Relaxed structures: NaLiTa2O4

One point defect at a time was put into strained NaLiTa2O4: Na-on-Li antisite; Na-on-Ta antisite. The perfect cell has 32 atoms. Its lattice was held, and the atoms relaxed.

NaLiTa2O4 (P-3m1), under -0.8% of biaxial strain in the (0001) plane, relaxed in PBE (Quantum ESPRESSO):
{"group": "P-3m1", "cell": {"a": 2.918, "c": 11.2}, "sites": [["Li", "1b", 0, 0, 0.5], ["Na", "1a", 0, 0, 0], ["O", "2d", "1/3", "2/3", 0.6161], ["O", "2d", "1/3", "2/3", 0.8553], ["Ta", "2d", "1/3", "2/3", 0.264]]}

A neutral Na-on-Li antisite in NaLiTa2O4 (P-3m1), under -0.8% of biaxial strain in the (0001) plane, 32-atom cell, relaxed in PBE (Quantum ESPRESSO):
{"group": "P-3m1", "cell": {"a": 5.836, "c": 11.2}, "sites": [["Li", "3f", 0, 0.5, 0.5], ["Na", "1a", 0, 0, 0], ["Na", "1b", 0, 0, 0.5], ["Na", "3e", 0, 0.5, 0], ["O", "2d", "1/3", "2/3", 0.6184], ["O", "2d", "1/3", "2/3", 0.8584], ["O", "6i", 0.1662, 0.3323, 0.1413], ["O", "6i", 0.1711, 0.3421, 0.3783], ["Ta", "2d", "1/3", "2/3", 0.2587], ["Ta", "6i", 0.167, 0.3341, 0.7396]]}

A neutral Na-on-Ta antisite in NaLiTa2O4 (P-3m1), under -0.8% of biaxial strain in the (0001) plane, 32-atom cell, spin-polarized, relaxed in PBE (Quantum ESPRESSO):
{"group": "P3m1", "cell": {"a": 5.836, "c": 11.2}, "sites": [["Li", "1b", "1/3", "2/3", 0.5011], ["Li", "3d", 0.3268, 0.1634, 0.5029], ["Na", "1a", 0, 0, 0.7359], ["Na", "1b", "1/3", "2/3", 0.0031], ["Na", "3d", 0.3306, 0.1653, 0.9965], ["O", "1a", 0, 0, 0.1444], ["O", "1a", 0, 0, 0.3845], ["O", "1c", "2/3", "1/3", 0.6209], ["O", "1c", "2/3", "1/3", 0.8506], ["O", "3d", 0.175, 0.3499, 0.6177], ["O", "3d", 0.1751, 0.3502, 0.8533], ["O", "3d", 0.5002, 0.0004, 0.3835], ["O", "3d", 0.5005, 0.0009, 0.1447], ["Ta", "1c", "2/3", "1/3", 0.264], ["Ta", "3d", 0.0165, 0.5082, 0.7359], ["Ta", "3d", 0.1667, 0.3334, 0.264]]}
